Relaxed structures: Al2PSb

One point defect at a time was put into Al2PSb: Al vacancy (next to 3 P and 1 Sb); P-on-Al antisite (next to 1 P and 3 Sb); Al-on-Sb antisite. The perfect cell has 28 atoms. Its lattice was held, and the atoms relaxed.

A neutral Al vacancy (next to 3 P and 1 Sb) in Al2PSb (R3m), 28-atom cell, relaxed in PBEsol (VASP):
{"group": "R3", "cell": {"a": 10.862, "c": 20.244}, "sites": [["Al", "3a", 0, 0, 0.4881], ["Al", "9b", 0.0382, 0.8013, 0.6767], ["Al", "9b", 0.0485, 0.8082, 0.1499], ["Al", "9b", 0.1447, 0.4274, 0.0102], ["Al", "9b", 0.1581, 0.4509, 0.4918], ["P", "3a", 0, 0, 0.3723], ["P", "9b", 0.0485, 0.8053, 0.0354], ["P", "9b", 0.1393, 0.4334, 0.3748], ["Sb", "3a", 0, 0, 0.906], ["Sb", "9b", 0.0527, 0.8104, 0.5436], ["Sb", "9b", 0.1426, 0.4289, 0.8762]]}

A neutral P-on-Al antisite (next to 1 P and 3 Sb) in Al2PSb (R3m), 28-atom cell, relaxed in PBEsol (VASP):
{"group": "R3", "cell": {"a": 10.862, "c": 20.244}, "sites": [["Al", "3a", 0, 0, 0.5798], ["Al", "9b", 0.0486, 0.8104, 0.2492], ["Al", "9b", 0.0573, 0.8157, 0.7295], ["Al", "9b", 0.1443, 0.4247, 0.0619], ["Al", "9b", 0.145, 0.4306, 0.5775], ["P", "3a", 0, 0, 0.0657], ["P", "3a", 0, 0, 0.934], ["P", "9b", 0.0496, 0.8109, 0.6127], ["P", "9b", 0.143, 0.4266, 0.9452], ["Sb", "3a", 0, 0, 0.4475], ["Sb", "9b", 0.0444, 0.812, 0.1182], ["Sb", "9b", 0.1462, 0.422, 0.4469]]}

A neutral Al-on-Sb antisite in Al2PSb (R3m), 28-atom cell, spin-polarized, relaxed in PBEsol (VASP):
{"group": "R3", "cell": {"a": 10.862, "c": 20.244}, "sites": [["Al", "3a", 0, 0, 0.1726], ["Al", "3a", 0, 0, 0.2962], ["Al", "3a", 0, 0, 0.7768], ["Al", "9b", 0.0489, 0.8088, 0.9596], ["Al", "9b", 0.0544, 0.8104, 0.4459], ["Al", "9b", 0.1436, 0.4267, 0.2936], ["Al", "9b", 0.1586, 0.4513, 0.7727], ["P", "3a", 0, 0, 0.6594], ["P", "9b", 0.048, 0.8085, 0.3295], ["P", "9b", 0.1433, 0.4285, 0.6568], ["Sb", "9b", 0.0604, 0.8138, 0.8283], ["Sb", "9b", 0.1422, 0.4201, 0.1618]]}
